Relaxed structures: Ca3CrN3

Films of Ca3CrN3 with (001) faces were cut to different thicknesses. Each has the bulk's composition, and bare surfaces. The in-plane lattice was held at the bulk's, and all atoms relaxed.

The (001) surface of Ca3CrN3 (Cmcm), 5.0 Å film, spin-polarized, relaxed in r2SCAN:
14
Lattice="6.6205 0.0137 0 -1.2719 6.4972 0 0 0 15.4982" pbc="T T F"
Ca -0.434 5.809 6.44
Ca 0.626 2.621 6.498
Ca 2.899 5.388 6.498
N 5.6 0.852 6.639
N 2.682 1.223 6.596
Cr 4.251 1.96 6.57
N 4.669 3.642 6.596
N 0.679 2.869 8.902
Cr 1.097 4.551 8.928
N 2.667 5.287 8.902
N -0.251 5.659 8.859
Ca 2.449 1.123 9
Ca 4.723 3.89 9
Ca 5.782 0.702 9.058

The (001) surface of Ca3CrN3 (Cmcm), 5.0 Å film, spin-polarized, relaxed in PBEsol:
14
Lattice="6.5444 -0.0001 0 -1.2706 6.4198 0 0 0 15.4982" pbc="T T F"
Ca -0.447 5.743 6.441
Ca 0.609 2.579 6.521
Ca 2.863 5.321 6.521
N 5.54 0.825 6.638
N 2.631 1.172 6.583
Cr 4.191 1.933 6.603
N 4.635 3.611 6.583
N 0.639 2.809 8.915
Cr 1.083 4.486 8.896
N 2.643 5.248 8.915
N -0.266 5.595 8.861
Ca 2.411 1.098 8.977
Ca 4.664 3.841 8.977
Ca 5.72 0.677 9.057

The (001) surface of Ca3CrN3 (Cmcm), 7.5 Å film, spin-polarized, relaxed in r2SCAN:
21
Lattice="6.6205 0.0137 0 -1.2719 6.4972 0 0 0 17.9964" pbc="T T F"
Cr 4.244 1.966 6.518
Ca 0.626 2.609 6.503
Ca 2.911 5.39 6.503
Ca -0.433 5.808 6.501
N 5.591 0.859 6.558
N 2.676 1.221 6.559
N 4.671 3.649 6.559
Ca 5.754 0.725 8.998
Ca 2.474 1.108 8.998
N 0.638 2.843 8.998
Ca 4.742 3.868 8.998
Cr 1.123 4.53 8.998
N 2.684 5.333 8.998
N -0.306 5.704 8.998
N 5.591 0.859 11.439
N 2.676 1.221 11.438
N 4.671 3.649 11.438
Cr 4.244 1.966 11.479
Ca 0.626 2.609 11.494
Ca 2.911 5.39 11.494
Ca -0.433 5.808 11.495

The (001) surface of Ca3CrN3 (Cmcm), 7.5 Å film, spin-polarized, relaxed in PBEsol:
21
Lattice="6.5444 -0.0001 0 -1.2706 6.4198 0 0 0 17.9964" pbc="T T F"
Cr 4.186 1.937 6.532
Ca 0.615 2.573 6.529
Ca 2.869 5.317 6.529
Ca -0.443 5.74 6.495
N 5.53 0.833 6.558
N 2.625 1.177 6.555
N 4.629 3.616 6.555
Ca 5.677 0.712 8.998
Ca 2.456 1.107 8.998
N 0.624 2.797 8.998
Ca 4.665 3.796 8.998
Cr 1.086 4.484 8.998
N 2.651 5.265 8.998
N -0.301 5.623 8.998
N 5.53 0.833 11.438
N 2.625 1.177 11.441
N 4.629 3.616 11.441
Cr 4.186 1.937 11.465
Ca 0.615 2.573 11.468
Ca 2.869 5.317 11.468
Ca -0.443 5.74 11.501

The (001) surface of Ca3CrN3 (Cmcm), 10.0 Å film, spin-polarized, relaxed in r2SCAN:
28
Lattice="6.6205 0.0137 0 -1.2719 6.4972 0 0 0 20.4946" pbc="T T F"
Cr 4.242 1.968 6.534
Ca 0.622 2.606 6.498
Ca 2.913 5.395 6.498
Ca -0.438 5.812 6.483
N 5.588 0.862 6.57
N 2.675 1.223 6.558
N 4.668 3.649 6.558
N -0.296 5.696 8.942
Ca 5.761 0.719 9.033
Ca 2.464 1.105 8.996
N 0.639 2.839 8.971
Ca 4.743 3.879 8.996
Cr 1.13 4.524 8.968
N 2.687 5.333 8.971
N 2.661 1.178 11.524
Cr 4.219 1.986 11.526
Ca 0.605 2.632 11.499
N 4.709 3.672 11.524
Ca 2.885 5.406 11.499
Ca -0.413 5.791 11.462
N 5.645 0.815 11.553
N 0.681 2.861 13.937
N 2.674 5.288 13.937
N -0.239 5.649 13.925
Ca 5.787 0.699 14.012
Ca 2.436 1.116 13.997
Ca 4.726 3.905 13.997
Cr 1.107 4.543 13.96

The (001) surface of Ca3CrN3 (Cmcm), 10.0 Å film, spin-polarized, relaxed in PBEsol:
28
Lattice="6.5444 -0.0001 0 -1.2706 6.4198 0 0 0 20.4946" pbc="T T F"
Ca 0.615 2.569 6.521
Ca 2.873 5.318 6.521
Ca -0.441 5.739 6.473
N 5.533 0.83 6.573
N 2.628 1.175 6.558
Cr 4.189 1.935 6.563
N 4.632 3.614 6.558
Ca 5.691 0.701 9.024
Ca 2.447 1.102 8.999
N 0.633 2.79 8.975
Ca 4.667 3.805 8.999
Cr 1.093 4.478 8.965
N 2.659 5.257 8.975
N -0.287 5.612 8.952
N 5.561 0.808 11.543
N 2.615 1.162 11.52
Cr 4.181 1.942 11.53
Ca 0.606 2.614 11.496
N 4.641 3.629 11.52
Ca 2.827 5.317 11.496
Ca -0.417 5.718 11.47
N 0.642 2.806 13.936
Cr 1.084 4.485 13.931
N 2.646 5.245 13.936
N -0.26 5.589 13.922
Ca 5.715 0.681 14.022
Ca 2.4 1.102 13.974
Ca 4.659 3.851 13.974

The (001) surface of Ca3CrN3 (Cmcm), 12.5 Å film, spin-polarized, relaxed in r2SCAN:
35
Lattice="6.6205 0.0137 0 -1.2719 6.4972 0 0 0 22.9928" pbc="T T F"
N 2.676 1.223 6.55
Cr 4.243 1.967 6.526
Ca 0.624 2.605 6.494
N 4.668 3.649 6.55
Ca 2.914 5.393 6.494
Ca -0.436 5.81 6.477
N 5.589 0.861 6.559
N -0.292 5.693 8.94
Ca 5.767 0.715 9.019
Ca 2.462 1.099 8.988
N 0.639 2.838 8.968
Ca 4.748 3.882 8.988
Cr 1.131 4.523 8.978
N 2.688 5.333 8.968
N 5.631 0.826 11.496
N 2.655 1.177 11.496
Cr 4.209 1.995 11.496
Ca 0.603 2.622 11.496
N 4.709 3.678 11.496
Ca 2.894 5.41 11.496
Ca -0.419 5.797 11.496
Ca 5.767 0.715 13.973
Ca 2.462 1.099 14.004
N 0.639 2.838 14.025
Ca 4.748 3.882 14.004
Cr 1.131 4.523 14.015
N 2.688 5.333 14.025
N -0.292 5.693 14.053
N 5.589 0.861 16.434
N 2.676 1.223 16.443
N 4.668 3.649 16.443
Cr 4.243 1.967 16.467
Ca 0.624 2.605 16.499
Ca 2.914 5.393 16.499
Ca -0.436 5.81 16.516

The (001) surface of Ca3CrN3 (Cmcm), 12.5 Å film, spin-polarized, relaxed in PBEsol:
35
Lattice="6.5444 -0.0001 0 -1.2706 6.4198 0 0 0 22.9928" pbc="T T F"
Ca 0.614 2.57 6.523
Ca 2.872 5.318 6.523
Ca -0.442 5.739 6.477
N 5.533 0.831 6.561
N 2.627 1.175 6.55
Cr 4.189 1.935 6.554
N 4.631 3.614 6.55
Ca 5.69 0.702 9.009
Ca 2.443 1.101 8.993
N 0.633 2.79 8.972
Ca 4.668 3.809 8.993
Cr 1.092 4.479 8.99
N 2.659 5.257 8.972
N -0.29 5.614 8.962
N 5.542 0.823 11.496
N 2.608 1.176 11.496
Cr 4.177 1.945 11.496
Ca 0.607 2.615 11.496
N 4.627 3.633 11.496
Ca 2.827 5.317 11.496
Ca -0.427 5.727 11.496
Ca 5.69 0.702 13.984
Ca 2.443 1.101 14
N 0.633 2.79 14.02
Ca 4.668 3.809 14
Cr 1.092 4.479 14.003
N 2.659 5.257 14.02
N -0.29 5.614 14.031
N 5.533 0.831 16.432
N 2.627 1.175 16.443
Cr 4.189 1.935 16.439
N 4.631 3.614 16.443
Ca 0.614 2.57 16.47
Ca 2.872 5.318 16.47
Ca -0.442 5.739 16.515
